Relaxed structures: RbVOI4

In RbVOI4, a fraction x of the V atoms was replaced by Nb. Every composition used one cell of 14 atoms with 2 of these sites, and the atoms and the lattice relaxed.

Rb2NbVO2I8 (P-1), spin-polarized, relaxed in rev-vdW-DF2 (VASP):
{"group": "P-1", "cell": {"a": 7.518, "b": 7.572, "c": 9.374, "alpha": 113.81, "beta": 99.48, "gamma": 104.55}, "sites": [["I", "2i", 0.2787, 0.9925, 0.347], ["I", "2i", 0.2858, 0.494, 0.3445], ["I", "2i", 0.2898, 0.2198, 0.7955], ["I", "2i", 0.2968, 0.724, 0.7997], ["Nb", "1g", 0, 0.5, 0.5], ["O", "2i", 0.0003, 0.2436, 0.5002], ["Rb", "1a", 0, 0, 0], ["Rb", "1c", 0, 0.5, 0], ["V", "1b", 0, 0, 0.5]]}

RbNbOI4 (P-1), relaxed in r2SCAN+D3(BJ) (VASP):
{"group": "P-1", "cell": {"a": 3.916, "b": 7.589, "c": 8.523, "alpha": 106.63, "beta": 90.0, "gamma": 104.94}, "sites": [["I", "2i", 0.3549, 0.7096, 0.1999], ["I", "2i", 0.3591, 0.7182, 0.6578], ["Nb", "1f", 0.5, 0, 0.5], ["O", "1b", 0, 0, 0.5], ["Rb", "1a", 0, 0, 0]]}

RbNbOI4 (P-1), relaxed in rev-vdW-DF2 (VASP):
{"group": "P-1", "cell": {"a": 3.925, "b": 7.528, "c": 8.475, "alpha": 106.63, "beta": 90.0, "gamma": 105.1}, "sites": [["I", "2i", 0.3531, 0.706, 0.1976], ["I", "2i", 0.357, 0.7138, 0.658], ["Nb", "1f", 0.5, 0, 0.5], ["O", "1b", 0, 0, 0.5], ["Rb", "1a", 0, 0, 0]]}
